Computed properties of Sr2AgGa (R3m)

This crystal was derived from Sr2CuGa (R3m) by replacing Cu by Ag.

How was it computed?
We optimised the atoms and lattice with plane-wave r2SCAN in VASP, keeping the symmetry. For comparison we relaxed it with PBEsol (GPAW) and the machine-learned potential PET-OMat-S.

Computing times, on virtual CPUs of a shared Intel Xeon server
Method | k-points | One run
r2SCAN (VASP) | 10×10×10 | not given
r2SCAN (GPAW) | 10×10×10 | 9.2 min on 6 CPUs
PBEsol (GPAW) | 10×10×10 | 2.1 min on 6 CPUs
MS-B86bl (VASP) | 10×10×10 | not given
PET-OMat-S | n/a | under 1 s on 1 CPU
One run is the wall time to compute the 4-atom cell from scratch, at fixed geometry with those k-points, plus any analysis of its bands, orbitals and charges, which differs between methods.

The Fermi velocity is from interpolated bands, which at times puts it 10 to 20% too low. The density of states is a broadened average over interpolated bands, and can be 20% or more from the value at the Fermi level itself.

What does the calculation predict?
Property | r2SCAN | PBEsol | PET-OMat-S
Formation energy (eV/atom) | −0.331 | −0.304 | −0.304
Volume per atom (Å³) | 36.19 | 34.41 | 36.13
Bulk modulus (GPa) | n/a | n/a | 20
Density of states at E_F (states/eV per atom) | 0.73 | 0.77 | n/a
Mean Fermi velocity (10⁵ m/s) | 3.8 | 3.5 | n/a

It has no band gap in r2SCAN.

What is known of its stability?
At 0 K, PET-OMat-S finds no imaginary vibration in a supercell of 32 atoms.

Where are the atoms?
Trigonal, R3m (No. 160, hexagonal axes), with a = 4.607 Å, c = 23.627 Å
Ag 3a (0, 0, 0.4180)
Ga 3a (0, 0, 0.7518)
Sr 3a (0, 0, 0.0003), 3a (0, 0, 0.1698)